Relaxed structures: InGaAlSb3

Shear strain was applied to InGaAlSb3 between [010] and [100]. The strain is the decrease of the right angle between them, in hundredths of a radian. Indices refer to the conventional cell of the ordered crystal (Imm2). On the tetragonal axes of the simpler crystal in which Al and Ga aren't told apart, [010] is of the type <100> and [100] is of the type <100>. Only the atoms relaxed in the strained cells.

InGaAlSb3 (Imm2), +1.5% shear strain between [010] and [100], relaxed in PBEsol (VASP):
{"group": "C2", "cell": {"a": 6.222, "b": 18.78, "c": 4.43, "beta": 134.53}, "sites": [["Al", "2a", 0, 0.33, 0], ["Ga", "2a", 0, 0.6698, 0], ["In", "2a", 0, 0.0005, 0], ["Sb", "2b", 0, 0.2494, 0.5], ["Sb", "2b", 0, 0.5908, 0.5], ["Sb", "2b", 0, 0.9096, 0.5]]}

InGaAlSb3 (Imm2), +3% shear strain between [010] and [100], relaxed in PBEsol (VASP):
{"group": "C2", "cell": {"a": 6.175, "b": 18.78, "c": 4.43, "beta": 134.1}, "sites": [["Al", "2a", 0, 0.33, 0], ["Ga", "2a", 0, 0.6698, 0], ["In", "2a", 0, 0.0005, 0], ["Sb", "2b", 0, 0.2494, 0.5], ["Sb", "2b", 0, 0.5908, 0.5], ["Sb", "2b", 0, 0.9096, 0.5]]}

InGaAlSb3 (Imm2), +4.5% shear strain between [010] and [100], relaxed in PBEsol (VASP):
{"group": "C2", "cell": {"a": 6.128, "b": 18.78, "c": 4.431, "beta": 133.66}, "sites": [["Al", "2a", 0, 0.33, 0], ["Ga", "2a", 0, 0.6698, 0], ["In", "2a", 0, 0.0005, 0], ["Sb", "2b", 0, 0.2494, 0.5], ["Sb", "2b", 0, 0.5908, 0.5], ["Sb", "2b", 0, 0.9096, 0.5]]}

InGaAlSb3 (Imm2), +4.5% shear strain between [010] and [100], relaxed in PBE (CP2K):
{"group": "C2", "cell": {"a": 6.23, "b": 19.136, "c": 4.505, "beta": 133.67}, "sites": [["Al", "2a", 0, 0.3299, 0], ["Ga", "2a", 0, 0.6703, 0], ["In", "2a", 0, 0, 0], ["Sb", "2b", 0, 0.2503, 0.5], ["Sb", "2b", 0, 0.5907, 0.5], ["Sb", "2b", 0, 0.9087, 0.5]]}
